Relaxed structures: Mn4As3

In Mn4As3, every As atom was replaced by P or Bi. Each began in the structure of Mn4As3, and the atoms and the lattice relaxed within its symmetry.

Mn4As3 (C2/m), spin-polarized, not the ground state, relaxed in PBEsol:
{"group": "C2/m", "cell": {"a": 12.311, "b": 3.491, "c": 9.248, "beta": 104.99}, "sites": [["As", "4i", 0.0609, 0, 0.2734], ["As", "4i", 0.1329, 0.5, 0.9717], ["As", "4i", 0.1956, 0, 0.6579], ["Mn", "2a", 0, 0, 0], ["Mn", "2c", 0, 0, 0.5], ["Mn", "4i", 0.0707, 0.5, 0.7018], ["Mn", "4i", 0.1471, 0.5, 0.4571], ["Mn", "4i", 0.2153, 0, 0.1561]]}

Mn4As3 (C2/m), spin-polarized, not the ground state, relaxed in r2SCAN (doubtful):
{"group": "C2/m", "cell": {"a": 13.387, "b": 3.752, "c": 9.767, "beta": 102.81}, "sites": [["As", "4i", 0.0638, 0, 0.2733], ["As", "4i", 0.1333, 0.5, 0.9807], ["As", "4i", 0.1901, 0, 0.6541], ["Mn", "2a", 0, 0, 0], ["Mn", "2c", 0, 0, 0.5], ["Mn", "4i", 0.0698, 0.5, 0.7187], ["Mn", "4i", 0.1484, 0.5, 0.4514], ["Mn", "4i", 0.2177, 0, 0.1497]]}

Mn4Bi3 (C2/m), spin-polarized, relaxed in r2SCAN (doubtful):
{"group": "C2/m", "cell": {"a": 14.442, "b": 4.233, "c": 10.95, "beta": 105.34}, "sites": [["Bi", "4i", 0.0579, 0, 0.2721], ["Bi", "4i", 0.1305, 0.5, 0.972], ["Bi", "4i", 0.2084, 0, 0.6533], ["Mn", "2a", 0, 0, 0], ["Mn", "2c", 0, 0, 0.5], ["Mn", "4i", 0.0764, 0.5, 0.6958], ["Mn", "4i", 0.1298, 0.5, 0.4606], ["Mn", "4i", 0.2153, 0, 0.149]]}

Mn4P3 (C2/m), held on the lattice of Mn4As3, spin-polarized, relaxed in PBEsol:
{"group": "C2/m", "cell": {"a": 12.311, "b": 3.491, "c": 9.248, "beta": 105.0}, "sites": [["Mn", "2a", 0, 0, 0], ["Mn", "2c", 0, 0, 0.5], ["Mn", "4i", 0.0714, 0.5, 0.7254], ["Mn", "4i", 0.1554, 0.5, 0.4369], ["Mn", "4i", 0.2142, 0, 0.1717], ["P", "4i", 0.0589, 0, 0.2743], ["P", "4i", 0.1424, 0.5, 0.9851], ["P", "4i", 0.1833, 0, 0.6485]]}

Mn4P3 (C2/m), held on the lattice of Mn4As3, spin-polarized, relaxed in r2SCAN (doubtful):
{"group": "C2/m", "cell": {"a": 13.389, "b": 3.753, "c": 9.764, "beta": 102.8}, "sites": [["Mn", "2a", 0, 0, 0], ["Mn", "2c", 0, 0, 0.5], ["Mn", "4i", 0.0696, 0.5, 0.724], ["Mn", "4i", 0.1507, 0.5, 0.4446], ["Mn", "4i", 0.2152, 0, 0.143], ["P", "4i", 0.0624, 0, 0.2766], ["P", "4i", 0.1321, 0.5, 0.9798], ["P", "4i", 0.1828, 0, 0.6445]]}
